Crystal record: Cs3Mg2NiF9 (P63/mmc)

The starting structure is that of RbMgF3 (P63/mmc), with the Mg on one of its sites replaced by Ni, and Rb replaced by Cs.

Method
VASP relaxed the atoms and the lattice in PBE+U, with PBE PAW potentials (F, Mg, Ni_pv, Cs_sv), a 520 eV cutoff, Gaussian smearing of 0.05 eV, U = 6.2 eV on Ni d and 4×4×2 k-points along the computed cell's own vectors. r2SCAN was run once at that geometry, with no U, from the same starting spins. The spins are collinear and spin–orbit coupling is left out, so no moment has an orbital part. An atom's moment is the part within a sphere round it, so the atoms' moments needn't add up to the cell's. In a test, such moments on V to Ni lay typically 0.2 to 0.4 μB from measured ordered moments. In a test, a search of spin orders like the one below ended with antiparallel spins for three in four known antiferromagnets, and with parallel ones for seven in eight ferromagnets.

Computing times, on virtual CPUs of a shared server
Method | k-points | Work | Runs | Total CPU time
PBE+U (VASP) | 4×4×2 | 1 cell of 30 atoms, relaxed | 3 | 1.8 h
r2SCAN (VASP) | 4×4×2 | 1 cell of 30 atoms, fixed geometry | 1 | 86 min
A total includes any relaxation, mostly from another method's geometry, and further runs for band edges, spin states, other properties or references, whose cells and meshes can differ.

The PBE+U formation energy is against the pure elements, each relaxed by the same method but with no U on Ni. It includes the fitted corrections of Wang et al. (2021) that the Materials Project uses: −0.462 eV for each F and −2.541 eV for each Ni. In a test on known compounds, such values lay typically 0.05 eV per atom from measured enthalpies, and over 0.18 in one case of ten. It doesn't show whether the crystal is stable against other compounds.

Results
Property | Method and value
Net spin moment of the 30-atom cell | PBE+U gives 4.00 μB, r2SCAN gives 4.00 μB
Formation energy | PBE+U gives −3.192 eV/atom
Volume | PBE+U gives 15.89 Å³ per atom

In PBE+U the state given has parallel spins, and a gap at the computed k-points. Its spins started with sizes of 3 μB on Ni. The crystal was first relaxed from a start with parallel spins, and one other pattern of signs was then tried at that geometry. The first state is the one given. The other had antiparallel spins that cancel, and lay within 1 meV per atom of Ni of it, above or below. So small a difference leaves the true order open. The relaxation kept the symmetry of the atoms and their starting spins. Any distortions of under 0.02 Å were then averaged out.

Structure
The crystal is hexagonal, P63/mmc (No. 194), with a = 6.128 Å, c = 14.659 Å. These and the sites are of the conventional cell, and the computed one has 30 atoms.

Element | Site | Position | Spin moment in PBE+U (μB) | Spin moment in r2SCAN (μB)
F | 6h | 0.5275, 0.0550, 1/4 | 0.00 | 0.00
F | 12k | 0.3347, 0.1674, 0.0789 | 0.02 | 0.03
Mg | 4f | 2/3, 1/3, 0.1527 | 0.00 | 0.00
Ni | 2a | 0, 0, 0 | 1.86 | 1.79
Cs | 2b | 0, 0, 1/4 | 0.00 | 0.00
Cs | 4f | 1/3, 2/3, 0.0980 | 0.00 | 0.00